Relaxed structures: Mo2FeB2

Biaxial strain was applied to Mo2FeB2 in the (110) plane. Positive strain is tensile. Indices refer to the conventional cell of the ordered crystal (P4/mbm). The atoms and the rest of the lattice relaxed, so that the only stress is the imposed one.

Mo2FeB2 (P4/mbm), spin-polarized, relaxed in r2SCAN (VASP):
{"group": "P4/mbm", "cell": {"a": 5.773, "c": 3.143}, "sites": [["B", "4h", 0.1118, 0.3882, 0.5], ["Fe", "2b", 0, 0, 0.5], ["Mo", "4g", 0.1784, 0.6784, 0]]}

Mo2FeB2 (P4/mbm), spin-polarized, relaxed in r2SCAN+rVV10 (VASP):
{"group": "P4/mbm", "cell": {"a": 5.763, "c": 3.137}, "sites": [["B", "4h", 0.112, 0.388, 0.5], ["Fe", "2b", 0, 0, 0.5], ["Mo", "4g", 0.1784, 0.6784, 0]]}

Mo2FeB2 (P4/mbm), +0.8% biaxial strain in the (110) plane, spin-polarized, relaxed in r2SCAN (VASP):
{"group": "Cmmm", "cell": {"a": 8.124, "b": 8.23, "c": 3.168}, "sites": [["B", "4h", 0.1117, 0, 0.5], ["B", "4j", 0, 0.3881, 0.5], ["Fe", "4f", 0.25, 0.25, 0.5], ["Mo", "4g", 0.1783, 0.5, 0], ["Mo", "4i", 0, 0.1781, 0]]}

Mo2FeB2 (P4/mbm), +0.8% biaxial strain in the (110) plane, spin-polarized, relaxed in PBEsol (VASP):
{"group": "Cmmm", "cell": {"a": 8.026, "b": 8.136, "c": 3.162}, "sites": [["B", "4h", 0.1137, 0, 0.5], ["B", "4j", 0, 0.3858, 0.5], ["Fe", "4f", 0.25, 0.25, 0.5], ["Mo", "4g", 0.1779, 0.5, 0], ["Mo", "4i", 0, 0.1776, 0]]}

Mo2FeB2 (P4/mbm), +1.6% biaxial strain in the (110) plane, spin-polarized, relaxed in r2SCAN (VASP):
{"group": "Cmmm", "cell": {"a": 8.084, "b": 8.296, "c": 3.193}, "sites": [["B", "4h", 0.1116, 0, 0.5], ["B", "4j", 0, 0.3879, 0.5], ["Fe", "4f", 0.25, 0.25, 0.5], ["Mo", "4g", 0.1782, 0.5, 0], ["Mo", "4i", 0, 0.1778, 0]]}

Mo2FeB2 (P4/mbm), +1.6% biaxial strain in the (110) plane, spin-polarized, relaxed in PBEsol (VASP):
{"group": "Cmmm", "cell": {"a": 7.982, "b": 8.201, "c": 3.187}, "sites": [["B", "4h", 0.1136, 0, 0.5], ["B", "4j", 0, 0.3854, 0.5], ["Fe", "4f", 0.25, 0.25, 0.5], ["Mo", "4g", 0.1779, 0.5, 0], ["Mo", "4i", 0, 0.1773, 0]]}

Mo2FeB2 (P4/mbm), +2.4% biaxial strain in the (110) plane, spin-polarized, relaxed in r2SCAN (VASP):
{"group": "Cmmm", "cell": {"a": 8.045, "b": 8.361, "c": 3.218}, "sites": [["B", "4h", 0.1115, 0, 0.5], ["B", "4j", 0, 0.3878, 0.5], ["Fe", "4f", 0.25, 0.25, 0.5], ["Mo", "4g", 0.1782, 0.5, 0], ["Mo", "4i", 0, 0.1776, 0]]}

Mo2FeB2 (P4/mbm), +2.4% biaxial strain in the (110) plane, spin-polarized, relaxed in PBEsol (VASP):
{"group": "Cmmm", "cell": {"a": 7.939, "b": 8.265, "c": 3.212}, "sites": [["B", "4h", 0.1136, 0, 0.5], ["B", "4j", 0, 0.3849, 0.5], ["Fe", "4f", 0.25, 0.25, 0.5], ["Mo", "4g", 0.1779, 0.5, 0], ["Mo", "4i", 0, 0.177, 0]]}

Mo2FeB2 (P4/mbm), +2.4% biaxial strain in the (110) plane, spin-polarized, relaxed in r2SCAN+rVV10 (VASP):
{"group": "Cmmm", "cell": {"a": 8.031, "b": 8.346, "c": 3.211}, "sites": [["B", "4h", 0.1118, 0, 0.5], ["B", "4j", 0, 0.3876, 0.5], ["Fe", "4f", 0.25, 0.25, 0.5], ["Mo", "4g", 0.1782, 0.5, 0], ["Mo", "4i", 0, 0.1776, 0]]}

Mo2FeB2 (P4/mbm), +2.4% biaxial strain in the (110) plane, other dimensions held, spin-polarized, relaxed in r2SCAN (VASP):
{"group": "Cmmm", "cell": {"a": 8.165, "b": 8.361, "c": 3.218}, "sites": [["B", "4h", 0.1112, 0, 0.5], ["B", "4j", 0, 0.3884, 0.5], ["Fe", "4f", 0.25, 0.25, 0.5], ["Mo", "4g", 0.178, 0.5, 0], ["Mo", "4i", 0, 0.1777, 0]]}

Mo2FeB2 (P4/mbm), +2.4% biaxial strain in the (110) plane, other dimensions held, spin-polarized, relaxed in PBEsol (VASP):
{"group": "Cmmm", "cell": {"a": 8.072, "b": 8.265, "c": 3.212}, "sites": [["B", "4h", 0.1133, 0, 0.5], ["B", "4j", 0, 0.3858, 0.5], ["Fe", "4f", 0.25, 0.25, 0.5], ["Mo", "4g", 0.1777, 0.5, 0], ["Mo", "4i", 0, 0.1771, 0]]}
